Relaxed structures: CdHg2Zn2S5

In CdHg2Zn2S5, every Cd atom was replaced by Mg, Sn or Pb. Each began in the structure of CdHg2Zn2S5, and the atoms and the lattice relaxed within its symmetry.

CdHg2Zn2S5 (Imm2), relaxed in revTPSS (VASP):
{"group": "Imm2", "cell": {"a": 4.013, "b": 20.388, "c": 5.696}, "sites": [["Cd", "2a", 0, 0, 0.9972], ["Hg", "4d", 0, 0.3901, 0.0061], ["S", "2b", 0, 0.5, 0.227], ["S", "4d", 0, 0.1075, 0.2231], ["S", "4d", 0, 0.2907, 0.2792], ["Zn", "4d", 0, 0.204, 0.0045]]}

CdHg2Zn2S5 (Imm2), relaxed in PBEsol (SIESTA):
{"group": "Imm2", "cell": {"a": 3.997, "b": 20.216, "c": 5.659}, "sites": [["Cd", "2a", 0, 0, 0.0037], ["Hg", "4d", 0, 0.3909, 0.9959], ["S", "2b", 0, 0.5, 0.7702], ["S", "4d", 0, 0.1068, 0.7742], ["S", "4d", 0, 0.2916, 0.7222], ["Zn", "4d", 0, 0.2039, 0.9958]]}

MgHg2Zn2S5 (Imm2), relaxed in PBE (VASP):
{"group": "Imm2", "cell": {"a": 4.027, "b": 20.302, "c": 5.685}, "sites": [["Hg", "4d", 0, 0.3938, 0.9964], ["Mg", "2a", 0, 0, 0.0053], ["S", "2b", 0, 0.5, 0.7468], ["S", "4d", 0, 0.1039, 0.781], ["S", "4d", 0, 0.2918, 0.7255], ["Zn", "4d", 0, 0.2029, 0.9961]]}

MgHg2Zn2S5 (Imm2), relaxed in revTPSS (VASP):
{"group": "Imm2", "cell": {"a": 3.992, "b": 20.197, "c": 5.638}, "sites": [["Hg", "4d", 0, 0.3926, 0.0054], ["Mg", "2a", 0, 0, 0.994], ["S", "2b", 0, 0.5, 0.249], ["S", "4d", 0, 0.1041, 0.2178], ["S", "4d", 0, 0.2911, 0.2762], ["Zn", "4d", 0, 0.2028, 0.004]]}

MgHg2Zn2S5 (Imm2), relaxed in PBEsol (SIESTA):
{"group": "Imm2", "cell": {"a": 3.99, "b": 20.174, "c": 5.583}, "sites": [["Hg", "4d", 0, 0.3932, 0.996], ["Mg", "2a", 0, 0, 0.004], ["S", "2b", 0, 0.5, 0.7528], ["S", "4d", 0, 0.1047, 0.779], ["S", "4d", 0, 0.2921, 0.7252], ["Zn", "4d", 0, 0.2034, 0.9965]]}

SnHg2Zn2S5 (Imm2), unstable to distortion according to a learned potential, relaxed in PBE (VASP):
{"group": "Imm2", "cell": {"a": 4.038, "b": 22.277, "c": 5.538}, "sites": [["Hg", "4d", 0, 0.3867, 0.003], ["S", "2b", 0, 0.5, 0.2007], ["S", "4d", 0, 0.1187, 0.219], ["S", "4d", 0, 0.2924, 0.2775], ["Sn", "2a", 0, 0, 0.0265], ["Zn", "4d", 0, 0.2099, 0.0118]]}

SnHg2Zn2S5 (Imm2), unstable to distortion according to a learned potential, relaxed in revTPSS (VASP):
{"group": "Imm2", "cell": {"a": 3.98, "b": 22.562, "c": 5.236}, "sites": [["Hg", "4d", 0, 0.3927, 0.9927], ["S", "2b", 0, 0.5, 0.7701], ["S", "4d", 0, 0.1192, 0.7988], ["S", "4d", 0, 0.2939, 0.7396], ["Sn", "2a", 0, 0, 0.9176], ["Zn", "4d", 0, 0.2111, 0]]}

SnHg2Zn2S5 (Imm2), unstable to distortion according to a learned potential, relaxed in PBEsol (SIESTA):
{"group": "Imm2", "cell": {"a": 3.987, "b": 22.349, "c": 5.26}, "sites": [["Hg", "4d", 0, 0.3912, 0.9941], ["S", "2b", 0, 0.5, 0.7894], ["S", "4d", 0, 0.1191, 0.7903], ["S", "4d", 0, 0.2945, 0.7322], ["Sn", "2a", 0, 0, 0.9386], ["Zn", "4d", 0, 0.2115, 0.9945]]}

PbHg2Zn2S5 (Imm2), relaxed in PBE (VASP):
{"group": "Imm2", "cell": {"a": 4.082, "b": 22.188, "c": 5.591}, "sites": [["Hg", "4d", 0, 0.3844, 0.0044], ["Pb", "2a", 0, 0, 0.0081], ["S", "2b", 0, 0.5, 0.1736], ["S", "4d", 0, 0.1191, 0.2283], ["S", "4d", 0, 0.2918, 0.2852], ["Zn", "4d", 0, 0.2095, 0.0163]]}

PbHg2Zn2S5 (Imm2), relaxed in revTPSS (VASP):
{"group": "Imm2", "cell": {"a": 4.049, "b": 22.418, "c": 5.374}, "sites": [["Hg", "4d", 0, 0.386, 0.0072], ["Pb", "2a", 0, 0, 0.0288], ["S", "2b", 0, 0.5, 0.1748], ["S", "4d", 0, 0.1198, 0.2198], ["S", "4d", 0, 0.2921, 0.282], ["Zn", "4d", 0, 0.2104, 0.0142]]}

PbHg2Zn2S5 (Imm2), relaxed in PBEsol (SIESTA):
{"group": "Imm2", "cell": {"a": 4.047, "b": 22.156, "c": 5.373}, "sites": [["Hg", "4d", 0, 0.3865, 0.9939], ["Pb", "2a", 0, 0, 0.9775], ["S", "2b", 0, 0.5, 0.8312], ["S", "4d", 0, 0.1195, 0.775], ["S", "4d", 0, 0.2931, 0.7163], ["Zn", "4d", 0, 0.211, 0.9853]]}

PbHg2Zn2S5 (Imm2), held on the lattice of CdHg2Zn2S5, relaxed in r2SCAN (VASP):
{"group": "Imm2", "cell": {"a": 4.002, "b": 20.353, "c": 5.673}, "sites": [["Hg", "4d", 0, 0.3845, 0.0023], ["Pb", "2a", 0, 0, 0.9999], ["S", "2b", 0, 0.5, 0.1734], ["S", "4d", 0, 0.1197, 0.2375], ["S", "4d", 0, 0.2919, 0.2919], ["Zn", "4d", 0, 0.2106, 0.0067]]}

PbHg2Zn2S5 (Imm2), held on the lattice of CdHg2Zn2S5, relaxed in PBE (VASP):
{"group": "Imm2", "cell": {"a": 4.052, "b": 20.502, "c": 5.741}, "sites": [["Hg", "4d", 0, 0.3847, 0.9988], ["Pb", "2a", 0, 0, 0.0034], ["S", "2b", 0, 0.5, 0.8243], ["S", "4d", 0, 0.1187, 0.7613], ["S", "4d", 0, 0.292, 0.7087], ["Zn", "4d", 0, 0.2099, 0.9923]]}

PbHg2Zn2S5 (Imm2), held on the lattice of CdHg2Zn2S5, relaxed in revTPSS (VASP):
{"group": "Imm2", "cell": {"a": 4.013, "b": 20.389, "c": 5.695}, "sites": [["Hg", "4d", 0, 0.3835, 0.0021], ["Pb", "2a", 0, 0, 0.9961], ["S", "2b", 0, 0.5, 0.1685], ["S", "4d", 0, 0.1193, 0.2368], ["S", "4d", 0, 0.2917, 0.2951], ["Zn", "4d", 0, 0.2109, 0.0087]]}

PbHg2Zn2S5 (Imm2), held on the lattice of CdHg2Zn2S5, relaxed in PBEsol (SIESTA):
{"group": "Imm2", "cell": {"a": 3.997, "b": 20.218, "c": 5.659}, "sites": [["Hg", "4d", 0, 0.3851, 0.9988], ["Pb", "2a", 0, 0, 0.002], ["S", "2b", 0, 0.5, 0.1733], ["S", "4d", 0, 0.1203, 0.2382], ["S", "4d", 0, 0.2935, 0.2939], ["Zn", "4d", 0, 0.2126, 0.0064]]}
